RuNb3O8 (Immm)

RuNb3O8 was derived from HfNb3O8 (Immm; itself made from NbO2 by substitution) by replacing Hf by Ru.

How was it computed?
VASP relaxed the cell in r2SCAN, with PBE PAW potentials (O, Nb_sv, Ru_pv), a 520 eV cutoff, Gaussian smearing of 0.1 eV. That geometry also served for PBE (GPAW). A copy was also relaxed with the machine-learned potential MACE-MPA-0.

Computing times, on virtual CPUs of a shared server
Method | k-points | One run
r2SCAN (VASP) | 7×7×7 | not given
r2SCAN (GPAW) | 7×7×7 | 8.2 min on 8 CPUs
PBE (GPAW) | 7×7×7 | 3.7 min on 8 CPUs
SCAN (VASP) | 7×7×7 | not given
MACE-MPA-0 | n/a | under 1 s on 1 CPU
One run is the wall time to compute the 12-atom cell from scratch, at fixed geometry with those k-points, plus any analysis of its bands, orbitals and charges, which differs between methods.

A machine-learned potential finds that this structure, once disturbed, distorts and gains at least 28 meV per atom. The density of states is a broadened average over interpolated bands, and can be 20% or more from the value at the Fermi level itself.

Where are the atoms?
The crystal is orthorhombic (Immm). Its primitive cell in fractional coordinates:
a, b, c = 5.671, 5.671, 5.671 Å; α, β, γ = 117.43°, 105.7°, 105.59°
O 0.7027 0 0.7027
O 0.7926 0.0517 0.2591
O 0.2973 0 0.2973
O 0.2074 0.4665 0.2591
O 0.7045 0.5 0.2045
O 0.7926 0.5335 0.7409
O 0.2955 0.5 0.7955
O 0.2074 0.9483 0.7409
Nb 0.5 0.758 0.258
Nb 0.5 0.242 0.742
Nb 0 0.5 0.5
Ru 0 0 0

What does the calculation predict?
Formation energy (eV/atom): r2SCAN gives −2.520, MACE-MPA-0 gives −2.291
Volume per atom (Å³): r2SCAN gives 11.53, MACE-MPA-0 gives 11.91
Bulk modulus (GPa): MACE-MPA-0 gives 223
Density of states within 0.4 eV of E_F (states/eV per atom): r2SCAN gives 0.24, PBE gives 0.29
Shear modulus (GPa): MACE-MPA-0 gives 73

It has no band gap in r2SCAN, and the states at the Fermi level are mainly Nb d. Local-orbital LDA in the program SIESTA disagrees on the shear modulus, giving 94 GPa.

What is known of its stability?
At 0 K, local-orbital LDA in the program SIESTA finds it unstable, with imaginary vibration at the zone centre (down to 217i cm⁻¹).